Relaxed structures: SnPtO4

One point defect at a time was put into SnPtO4: O vacancy (next to 2 Pt and 1 Sn); Sn vacancy; Sn-on-Pt antisite. The perfect cell has 24 atoms. Its lattice was held, and the atoms relaxed.

A neutral O vacancy (next to 2 Pt and 1 Sn) in SnPtO4 (P2/m), 24-atom cell, relaxed in PBEsol:
23
Lattice="-4.5614 0 -4.665 4.6287 0 -4.6753 4.595 -6.3972 -0.0051" pbc="T T T"
Pt 4.655 -6.396 -9.338
O 3.645 -4.798 -8.647
O 5.919 -6.382 -7.795
O 1.343 -3.236 -7.82
Sn 2.353 -4.798 -6.984
Sn 2.332 -1.622 -6.996
O 3.378 -6.377 -6.214
O 3.378 -3.219 -6.214
O 1.021 -4.798 -5.383
O 1.028 -1.596 -5.378
Pt 4.647 -6.329 -4.69
Pt 4.647 -3.267 -4.69
Pt 0.026 -3.2 -4.663
O 3.645 -4.798 -3.991
O -0.972 -1.633 -3.942
O 3.623 -1.565 -3.947
O 5.904 -6.36 -3.155
O 1.29 -3.213 -3.12
Sn 2.351 -4.798 -2.363
Sn 2.298 -1.577 -2.326
O 3.324 -6.395 -1.531
O 3.324 -3.201 -1.531
O 0.995 -1.603 -0.708

A neutral Sn vacancy in SnPtO4 (P2/m), 24-atom cell, spin-polarized, relaxed in PBEsol:
{"group": "C2/m", "cell": {"a": 9.19, "b": 12.794, "c": 6.524, "beta": 134.29}, "sites": [["O", "4i", 0.1818, 0.5, 0.1753], ["O", "4i", 0.1828, 0, 0.1754], ["O", "8j", 0.0062, 0.3743, 0.3109], ["O", "8j", 0.0065, 0.1242, 0.2986], ["O", "8j", 0.1827, 0.2516, 0.1744], ["Pt", "4g", 0, 0.127, 0], ["Pt", "4g", 0, 0.3797, 0], ["Sn", "2d", 0, 0.5, 0.5], ["Sn", "4h", 0, 0.2417, 0.5]]}

A neutral Sn-on-Pt antisite in SnPtO4 (P2/m), 24-atom cell, relaxed in PBEsol:
{"group": "C2/m", "cell": {"a": 9.19, "b": 12.794, "c": 6.524, "beta": 134.29}, "sites": [["O", "4i", 0.018, 0, 0.3258], ["O", "4i", 0.0199, 0.5, 0.3242], ["O", "8j", 0.0204, 0.2492, 0.323], ["O", "8j", 0.1848, 0.3751, 0.1609], ["O", "8j", 0.1892, 0.1282, 0.1691], ["Pt", "2b", 0, 0.5, 0], ["Pt", "4g", 0, 0.2507, 0], ["Sn", "2a", 0, 0, 0], ["Sn", "4h", 0, 0.1252, 0.5], ["Sn", "4h", 0, 0.3735, 0.5]]}
